Relaxed structures: In2Ga3AlAs6

In In2Ga3AlAs6, every As atom was replaced by P or Sb. Each began in the structure of In2Ga3AlAs6, and the atoms and the lattice relaxed within its symmetry.

In2Ga3AlAs6 (P-4m2), relaxed in r2SCAN (our DFT code):
{"group": "P-4m2", "cell": {"a": 4.107, "c": 17.503}, "sites": [["Al", "1a", 0, 0, 0], ["As", "2g", 0, 0.5, 0.237], ["As", "2g", 0, 0.5, 0.5786], ["As", "2g", 0, 0.5, 0.9212], ["Ga", "1c", 0.5, 0.5, 0.5], ["Ga", "2f", 0.5, 0.5, 0.1585], ["In", "2e", 0, 0, 0.3292]]}

In2Ga3AlAs6 (P-4m2), relaxed in PBEsol (our DFT code):
{"group": "P-4m2", "cell": {"a": 4.101, "c": 17.44}, "sites": [["Al", "1a", 0, 0, 0], ["As", "2g", 0, 0.5, 0.2372], ["As", "2g", 0, 0.5, 0.5786], ["As", "2g", 0, 0.5, 0.9209], ["Ga", "1c", 0.5, 0.5, 0.5], ["Ga", "2f", 0.5, 0.5, 0.1587], ["In", "2e", 0, 0, 0.3293]]}

In2Ga3AlAs6 (P-4m2), relaxed in SG4 (VASP):
{"group": "P-4m2", "cell": {"a": 4.096, "c": 17.421}, "sites": [["Al", "1a", 0, 0, 0], ["As", "2g", 0, 0.5, 0.2369], ["As", "2g", 0, 0.5, 0.5785], ["As", "2g", 0, 0.5, 0.921], ["Ga", "1c", 0.5, 0.5, 0.5], ["Ga", "2f", 0.5, 0.5, 0.1585], ["In", "2e", 0, 0, 0.3292]]}

In2Ga3AlAs6 (P-4m2), relaxed in WC (SIESTA):
{"group": "P-4m2", "cell": {"a": 4.131, "c": 17.569}, "sites": [["Al", "1a", 0, 0, 0], ["As", "2g", 0, 0.5, 0.2373], ["As", "2g", 0, 0.5, 0.5788], ["As", "2g", 0, 0.5, 0.9212], ["Ga", "1c", 0.5, 0.5, 0.5], ["Ga", "2f", 0.5, 0.5, 0.1586], ["In", "2e", 0, 0, 0.3293]]}

In2Ga3AlP6 (P-4m2), relaxed in PBEsol (our DFT code):
{"group": "P-4m2", "cell": {"a": 3.947, "c": 16.824}, "sites": [["Al", "1a", 0, 0, 0], ["Ga", "1c", 0.5, 0.5, 0.5], ["Ga", "2f", 0.5, 0.5, 0.1584], ["In", "2e", 0, 0, 0.3292], ["P", "2g", 0, 0.5, 0.2365], ["P", "2g", 0, 0.5, 0.5782], ["P", "2g", 0, 0.5, 0.9209]]}

In2Ga3AlP6 (P-4m2), relaxed in SG4 (VASP):
{"group": "P-4m2", "cell": {"a": 3.937, "c": 16.786}, "sites": [["Al", "1a", 0, 0, 0], ["Ga", "1c", 0.5, 0.5, 0.5], ["Ga", "2f", 0.5, 0.5, 0.1581], ["In", "2e", 0, 0, 0.329], ["P", "2g", 0, 0.5, 0.2362], ["P", "2g", 0, 0.5, 0.5781], ["P", "2g", 0, 0.5, 0.9211]]}

In2Ga3AlP6 (P-4m2), relaxed in WC (SIESTA):
{"group": "P-4m2", "cell": {"a": 3.972, "c": 16.931}, "sites": [["Al", "1a", 0, 0, 0], ["Ga", "1c", 0.5, 0.5, 0.5], ["Ga", "2f", 0.5, 0.5, 0.1581], ["In", "2e", 0, 0, 0.3291], ["P", "2g", 0, 0.5, 0.2365], ["P", "2g", 0, 0.5, 0.5784], ["P", "2g", 0, 0.5, 0.9213]]}

In2Ga3AlP6 (P-4m2), held on the lattice of In2Ga3AlAs6, relaxed in r2SCAN (our DFT code):
{"group": "P-4m2", "cell": {"a": 4.107, "c": 17.503}, "sites": [["Al", "1a", 0, 0, 0], ["Ga", "1c", 0.5, 0.5, 0.5], ["Ga", "2f", 0.5, 0.5, 0.1584], ["In", "2e", 0, 0, 0.3291], ["P", "2g", 0, 0.5, 0.2369], ["P", "2g", 0, 0.5, 0.5786], ["P", "2g", 0, 0.5, 0.9214]]}

In2Ga3AlP6 (P-4m2), held on the lattice of In2Ga3AlAs6, relaxed in PBEsol (our DFT code):
{"group": "P-4m2", "cell": {"a": 4.101, "c": 17.44}, "sites": [["Al", "1a", 0, 0, 0], ["Ga", "1c", 0.5, 0.5, 0.5], ["Ga", "2f", 0.5, 0.5, 0.1586], ["In", "2e", 0, 0, 0.3293], ["P", "2g", 0, 0.5, 0.2372], ["P", "2g", 0, 0.5, 0.5787], ["P", "2g", 0, 0.5, 0.9211]]}

In2Ga3AlP6 (P-4m2), held on the lattice of In2Ga3AlAs6, relaxed in WC (SIESTA):
{"group": "P-4m2", "cell": {"a": 4.131, "c": 17.569}, "sites": [["Al", "1a", 0, 0, 0], ["Ga", "1c", 0.5, 0.5, 0.5], ["Ga", "2f", 0.5, 0.5, 0.1584], ["In", "2e", 0, 0, 0.3292], ["P", "2g", 0, 0.5, 0.2372], ["P", "2g", 0, 0.5, 0.5789], ["P", "2g", 0, 0.5, 0.9215]]}
